Relaxed structures: SnS2

In SnS2, one Sn atom in 9 was replaced by Be, Ca or Rh. All runs used one cell of 27 atoms, in which the atoms and the lattice relaxed.

SnS2 (P-3m1), relaxed in BEEF-vdW (VASP):
{"group": "P-3m1", "cell": {"a": 3.719, "c": 6.394}, "sites": [["S", "2d", "1/3", "2/3", 0.231], ["Sn", "1a", 0, 0, 0]]}

SnS2 (P-3m1), relaxed in HSE06+D3(BJ) (our DFT code):
{"group": "P-3m1", "cell": {"a": 3.624, "c": 5.74}, "sites": [["S", "2d", "1/3", "2/3", 0.2528], ["Sn", "1a", 0, 0, 0]]}

SnS2 (P-3m1), relaxed in rev-vdW-DF2 (CP2K):
{"group": "P-3m1", "cell": {"a": 3.743, "c": 5.759}, "sites": [["S", "2d", "1/3", "2/3", 0.2586], ["Sn", "1a", 0, 0, 0]]}

Be substituting for Sn in SnS2 (P-3m1), 1 in 9, spin-polarized, relaxed in r2SCAN+D3(BJ) (our DFT code):
{"group": "R-3m", "cell": {"a": 10.953, "c": 16.999}, "sites": [["Be", "3a", 0, 0, 0], ["S", "18h", 0.1044, 0.2089, 0.9199], ["S", "18h", 0.11, 0.555, 0.9141], ["S", "18h", 0.1105, 0.2209, 0.5816], ["Sn", "6c", 0, 0, 0.3316], ["Sn", "18f", 0, 0.3301, 0]]}

Be substituting for Sn in SnS2 (P-3m1), 1 in 9, spin-polarized, relaxed in rVV10 (our DFT code) (doubtful):
{"group": "R-3m", "cell": {"a": 11.208, "c": 16.585}, "sites": [["Be", "3a", 0, 0, 0], ["S", "18h", 0.1033, 0.2065, 0.9163], ["S", "18h", 0.1091, 0.5545, 0.9101], ["S", "18h", 0.1101, 0.2202, 0.5788], ["Sn", "6c", 0, 0, 0.3299], ["Sn", "18f", 0, 0.3282, 0]]}

Be substituting for Sn in SnS2 (P-3m1), 1 in 9, spin-polarized, relaxed in BEEF-vdW (VASP):
{"group": "R-3m", "cell": {"a": 11.115, "c": 18.555}, "sites": [["Be", "3a", 0, 0, 0], ["S", "18h", 0.1035, 0.207, 0.9273], ["S", "18h", 0.1104, 0.5552, 0.9199], ["S", "18h", 0.1106, 0.2212, 0.5875], ["Sn", "6c", 0, 0, 0.3323], ["Sn", "18f", 0, 0.3316, 0]]}

Be substituting for Sn in SnS2 (P-3m1), 1 in 9, spin-polarized, relaxed in LDA (VASP) (doubtful):
{"group": "R-3m", "cell": {"a": 10.902, "c": 15.939}, "sites": [["Be", "3a", 0, 0, 0], ["S", "18h", 0.1028, 0.2056, 0.9138], ["S", "18h", 0.1085, 0.5542, 0.9078], ["S", "18h", 0.11, 0.2199, 0.5765], ["Sn", "6c", 0, 0, 0.3295], ["Sn", "18f", 0, 0.3278, 0]]}

Ca substituting for Sn in SnS2 (P-3m1), 1 in 9, relaxed in r2SCAN+D3(BJ) (our DFT code):
{"group": "R-3m", "cell": {"a": 11.173, "c": 16.925}, "sites": [["Ca", "3a", 0, 0, 0], ["S", "18h", 0.0939, 0.5469, 0.5806], ["S", "18h", 0.1107, 0.2214, 0.5805], ["S", "18h", 0.1108, 0.2215, 0.2494], ["Sn", "6c", 0, 0, 0.3349], ["Sn", "18f", 0, 0.3341, 0]]}

Ca substituting for Sn in SnS2 (P-3m1), 1 in 9, relaxed in rVV10 (our DFT code):
{"group": "R-3m", "cell": {"a": 11.416, "c": 16.735}, "sites": [["Ca", "3a", 0, 0, 0], ["S", "18h", 0.0963, 0.5481, 0.5784], ["S", "18h", 0.1108, 0.2215, 0.2466], ["S", "18h", 0.1108, 0.2216, 0.5777], ["Sn", "6c", 0, 0, 0.3348], ["Sn", "18f", 0, 0.3335, 0]]}

Ca substituting for Sn in SnS2 (P-3m1), 1 in 9, relaxed in BEEF-vdW (VASP):
{"group": "R-3m", "cell": {"a": 11.371, "c": 17.99}, "sites": [["Ca", "3a", 0, 0, 0], ["S", "18h", 0.0929, 0.5465, 0.5854], ["S", "18h", 0.1104, 0.2209, 0.2541], ["S", "18h", 0.1108, 0.2215, 0.5841], ["Sn", "6c", 0, 0, 0.3363], ["Sn", "18f", 0, 0.3347, 0]]}

Ca substituting for Sn in SnS2 (P-3m1), 1 in 9, relaxed in LDA (VASP):
{"group": "R-3m", "cell": {"a": 11.091, "c": 16.184}, "sites": [["Ca", "3a", 0, 0, 0], ["S", "18h", 0.0963, 0.5482, 0.5762], ["S", "18h", 0.1107, 0.2213, 0.5765], ["S", "18h", 0.111, 0.222, 0.2446], ["Sn", "6c", 0, 0, 0.3339], ["Sn", "18f", 0, 0.3334, 0]]}

Rh substituting for Sn in SnS2 (P-3m1), 1 in 9, relaxed in r2SCAN+D3(BJ) (our DFT code):
{"group": "R-3m", "cell": {"a": 10.972, "c": 17.155}, "sites": [["Rh", "3a", 0, 0, 0], ["S", "18h", 0.1037, 0.2074, 0.9213], ["S", "18h", 0.1103, 0.2207, 0.5811], ["S", "18h", 0.1108, 0.2217, 0.2488], ["Sn", "6c", 0, 0, 0.3341], ["Sn", "18f", 0, 0.3315, 0]]}

Rh substituting for Sn in SnS2 (P-3m1), 1 in 9, relaxed in rVV10 (our DFT code):
{"group": "R-3m", "cell": {"a": 11.227, "c": 16.86}, "sites": [["Rh", "3a", 0, 0, 0], ["S", "18h", 0.1029, 0.2058, 0.9186], ["S", "18h", 0.1102, 0.2203, 0.578], ["S", "18h", 0.1109, 0.2218, 0.2456], ["Sn", "6c", 0, 0, 0.3338], ["Sn", "18f", 0, 0.331, 0]]}

Rh substituting for Sn in SnS2 (P-3m1), 1 in 9, relaxed in BEEF-vdW (VASP):
{"group": "R-3m", "cell": {"a": 11.127, "c": 18.676}, "sites": [["Rh", "3a", 0, 0, 0], ["S", "18h", 0.1034, 0.2068, 0.927], ["S", "18h", 0.1101, 0.2202, 0.5872], ["S", "18h", 0.1111, 0.2222, 0.2542], ["Sn", "6c", 0, 0, 0.3332], ["Sn", "18f", 0, 0.3319, 0]]}

Rh substituting for Sn in SnS2 (P-3m1), 1 in 9, relaxed in LDA (VASP):
{"group": "R-3m", "cell": {"a": 10.92, "c": 16.307}, "sites": [["Rh", "3a", 0, 0, 0], ["S", "18h", 0.1024, 0.2048, 0.9179], ["S", "18h", 0.1102, 0.2204, 0.5761], ["S", "18h", 0.1108, 0.2217, 0.244], ["Sn", "6c", 0, 0, 0.3343], ["Sn", "18f", 0, 0.3314, 0]]}

Rh substituting for Sn in SnS2 (P-3m1), 1 in 9, relaxed in rev-vdW-DF2 (CP2K):
{"group": "R-3m", "cell": {"a": 11.223, "c": 16.588}, "sites": [["Rh", "3a", 0, 0, 0], ["S", "18h", 0.1018, 0.2035, 0.9177], ["S", "18h", 0.1101, 0.2202, 0.5769], ["S", "18h", 0.1111, 0.2222, 0.2442], ["Sn", "6c", 0, 0, 0.3335], ["Sn", "18f", 0, 0.3305, 0]]}
